Relaxed structures: Zr2CuSi4

The amount of Hf in Zr2CuSi4 was varied, by putting it in place of one Zr atom (10-fold site) in cells of 28 and 14 atoms. In each cell the atoms and the lattice relaxed.

Zr2CuSi4 (Cmcm), relaxed in HSE06:
{"group": "Cmcm", "cell": {"a": 3.686, "b": 32.865, "c": 3.669}, "sites": [["Cu", "4c", 0, 0.25, 0.25], ["Si", "4c", 0, 0.1125, 0.25], ["Si", "4c", 0, 0.203, 0.75], ["Si", "4c", 0, 0.3878, 0.25], ["Si", "4c", 0, 0.476, 0.75], ["Zr", "4c", 0, 0.0467, 0.75], ["Zr", "4c", 0, 0.3236, 0.75]]}

Zr2CuSi4 (Cmcm), relaxed in HSEsol:
{"group": "Cmcm", "cell": {"a": 3.665, "b": 32.543, "c": 3.652}, "sites": [["Cu", "4c", 0, 0.25, 0.25], ["Si", "4c", 0, 0.1126, 0.25], ["Si", "4c", 0, 0.2031, 0.75], ["Si", "4c", 0, 0.3877, 0.25], ["Si", "4c", 0, 0.4758, 0.75], ["Zr", "4c", 0, 0.0466, 0.75], ["Zr", "4c", 0, 0.3233, 0.75]]}

Hf substituting for Zr (10-fold site) in Zr2CuSi4 (Cmcm), 12.5% Hf, relaxed in r2SCAN:
28
Lattice="-3.6858 -0.0002 -3.6688 3.6858 0.0002 -3.6688 -1.8438 -16.5166 0" pbc="T T T"
Hf -1.844 -14.959 -6.42
Si -1.844 -9.769 -6.42
Si 0.001 -3.718 -6.42
Si -3.687 -15.724 -4.586
Si -0.001 -15.724 -4.586
Si -1.845 -12.807 -4.591
Zr -3.686 -10.692 -4.586
Zr 0 -10.691 -4.586
Cu -1.843 -8.262 -4.586
Si 0 -6.756 -4.586
Si -1.844 -3.709 -4.586
Si 1.842 -3.708 -4.586
Zr 0 -1.545 -4.586
Zr -1.844 -14.961 -2.752
Si -3.692 -12.817 -2.752
Si 0.008 -12.817 -2.752
Si -1.844 -9.771 -2.752
Cu -3.686 -8.265 -2.752
Cu -0.001 -8.265 -2.752
Zr -1.843 -5.836 -2.752
Zr 1.842 -5.836 -2.752
Si 0.001 -3.717 -2.752
Si -1.846 -0.757 -2.752
Si 1.846 -0.757 -2.752
Si -1.845 -12.807 -0.912
Cu -1.843 -8.262 -0.918
Si 0 -6.756 -0.917
Zr 0 -1.545 -0.917

Hf substituting for Zr (10-fold site) in Zr2CuSi4 (Cmcm), 12.5% Hf, relaxed in PBEsol:
28
Lattice="-3.6712 -0.0001 -3.6617 3.6712 0.0001 -3.6617 -1.836 -16.2121 0" pbc="T T T"
Hf -1.836 -14.708 -6.408
Si -1.836 -9.628 -6.408
Si 0.001 -3.642 -6.408
Si -3.672 -15.4 -4.577
Si -0.001 -15.4 -4.577
Si -1.838 -12.577 -4.581
Zr -3.672 -10.492 -4.577
Zr 0 -10.492 -4.577
Cu -1.836 -8.109 -4.577
Si 0 -6.589 -4.577
Si -1.836 -3.635 -4.577
Si 1.835 -3.635 -4.577
Zr 0.001 -1.494 -4.577
Zr -1.836 -14.71 -2.746
Si -3.676 -12.584 -2.746
Si 0.005 -12.584 -2.746
Si -1.836 -9.63 -2.746
Cu -3.671 -8.111 -2.746
Cu -0.001 -8.111 -2.746
Zr -1.836 -5.729 -2.746
Zr 1.835 -5.729 -2.746
Si 0.001 -3.641 -2.746
Si -1.837 -0.784 -2.746
Si 1.838 -0.784 -2.746
Si -1.838 -12.577 -0.912
Cu -1.836 -8.109 -0.916
Si 0 -6.589 -0.915
Zr 0.001 -1.494 -0.915

Hf substituting for Zr (10-fold site) in Zr2CuSi4 (Cmcm), 12.5% Hf, relaxed in HSE06:
28
Lattice="-3.6852 -0.0005 -3.6664 3.6852 0.0005 -3.6664 -1.8449 -16.4138 0" pbc="T T T"
Hf -1.845 -14.88 -6.416
Si -1.844 -9.754 -6.416
Si 0.001 -3.689 -6.416
Si -3.687 -15.616 -4.583
Si -0.002 -15.615 -4.583
Si -1.846 -12.73 -4.585
Zr -3.686 -10.633 -4.583
Zr -0.001 -10.633 -4.583
Cu -1.844 -8.208 -4.583
Si -0.001 -6.663 -4.583
Si -1.845 -3.677 -4.583
Si 1.841 -3.677 -4.583
Zr 0 -1.526 -4.584
Zr -1.845 -14.882 -2.75
Si -3.69 -12.743 -2.75
Si 0.004 -12.742 -2.75
Si -1.844 -9.756 -2.75
Cu -3.686 -8.212 -2.75
Cu -0.002 -8.211 -2.75
Zr -1.844 -5.789 -2.75
Zr 1.841 -5.788 -2.75
Si 0.001 -3.687 -2.75
Si -1.844 -0.778 -2.75
Si 1.844 -0.778 -2.75
Si -1.846 -12.73 -0.914
Cu -1.844 -8.208 -0.917
Si -0.001 -6.663 -0.917
Zr 0 -1.526 -0.916

Hf substituting for Zr (10-fold site) in Zr2CuSi4 (Cmcm), 12.5% Hf, relaxed in HSEsol:
28
Lattice="-3.6642 -0.0004 -3.6501 3.6642 0.0004 -3.6501 -1.834 -16.2374 0" pbc="T T T"
Hf -1.834 -14.728 -6.388
Si -1.833 -9.644 -6.388
Si 0.001 -3.651 -6.388
Si -3.666 -15.437 -4.563
Si -0.002 -15.437 -4.563
Si -1.835 -12.592 -4.566
Zr -3.665 -10.51 -4.563
Zr -0.001 -10.51 -4.563
Cu -1.833 -8.121 -4.562
Si -0.001 -6.598 -4.563
Si -1.834 -3.64 -4.563
Si 1.831 -3.64 -4.563
Zr 0 -1.501 -4.563
Zr -1.834 -14.729 -2.738
Si -3.669 -12.603 -2.738
Si 0.004 -12.603 -2.738
Si -1.833 -9.646 -2.738
Cu -3.665 -8.123 -2.738
Cu -0.001 -8.123 -2.738
Zr -1.833 -5.736 -2.738
Zr 1.831 -5.735 -2.738
Si 0.001 -3.649 -2.738
Si -1.834 -0.779 -2.738
Si 1.834 -0.779 -2.738
Si -1.835 -12.592 -0.909
Cu -1.833 -8.121 -0.913
Si -0.001 -6.598 -0.913
Zr 0 -1.501 -0.912

Hf substituting for Zr (10-fold site) in Zr2CuSi4 (Cmcm), 25% Hf, relaxed in r2SCAN:
14
Lattice="0 0 -3.6684 -3.6824 0 0 -1.8412 16.4528 0" pbc="T T T"
Hf -3.682 1.546 -2.751
Si -1.841 3.671 -2.751
Si -3.682 6.706 -2.751
Cu -1.841 8.216 -2.751
Zr -3.682 10.638 -2.751
Si -1.841 12.756 -2.751
Si -3.682 15.711 -2.751
Si -1.841 0.814 -0.917
Si -3.682 3.681 -0.917
Zr -1.841 5.791 -0.917
Cu -3.682 8.218 -0.917
Si -1.841 9.731 -0.917
Si -3.682 12.763 -0.917
Zr -1.841 14.929 -0.917

Hf substituting for Zr (10-fold site) in Zr2CuSi4 (Cmcm), 25% Hf, relaxed in PBEsol:
14
Lattice="0 0 -3.6587 -3.6677 0 0 -1.8338 16.1871 0" pbc="T T T"
Hf -3.668 1.502 -2.744
Si -1.834 3.611 -2.744
Si -3.668 6.565 -2.744
Cu -1.834 8.085 -2.744
Zr -3.668 10.467 -2.744
Si -1.834 12.556 -2.744
Si -3.668 15.417 -2.744
Si -1.834 0.827 -0.915
Si -3.668 3.618 -0.915
Zr -1.834 5.701 -0.915
Cu -3.668 8.087 -0.915
Si -1.834 9.609 -0.915
Si -3.668 12.561 -0.915
Zr -1.834 14.703 -0.915

Hf substituting for Zr (10-fold site) in Zr2CuSi4 (Cmcm), 25% Hf, relaxed in HSE06:
14
Lattice="0 0 -3.6649 -3.6814 0 0 -1.8407 16.3935 0" pbc="T T T"
Hf -3.681 1.53 -2.749
Si -1.841 3.658 -2.749
Si -3.681 6.645 -2.749
Cu -1.841 8.19 -2.749
Zr -3.681 10.614 -2.749
Si -1.841 12.716 -2.749
Si -3.681 15.623 -2.749
Si -1.841 0.811 -0.916
Si -3.681 3.669 -0.916
Zr -1.841 5.765 -0.916
Cu -3.681 8.193 -0.916
Si -1.841 9.741 -0.916
Si -3.681 12.724 -0.916
Zr -1.841 14.877 -0.916

Hf substituting for Zr (10-fold site) in Zr2CuSi4 (Cmcm), 25% Hf, relaxed in HSEsol:
14
Lattice="0 0 -3.6473 -3.6595 0 0 -1.8298 16.2258 0" pbc="T T T"
Hf -3.66 1.51 -2.736
Si -1.83 3.623 -2.736
Si -3.66 6.582 -2.736
Cu -1.83 8.106 -2.736
Zr -3.66 10.495 -2.736
Si -1.83 12.583 -2.736
Si -3.66 15.459 -2.736
Si -1.83 0.813 -0.912
Si -3.66 3.632 -0.912
Zr -1.83 5.714 -0.912
Cu -3.66 8.108 -0.912
Si -1.83 9.634 -0.912
Si -3.66 12.59 -0.912
Zr -1.83 14.731 -0.912
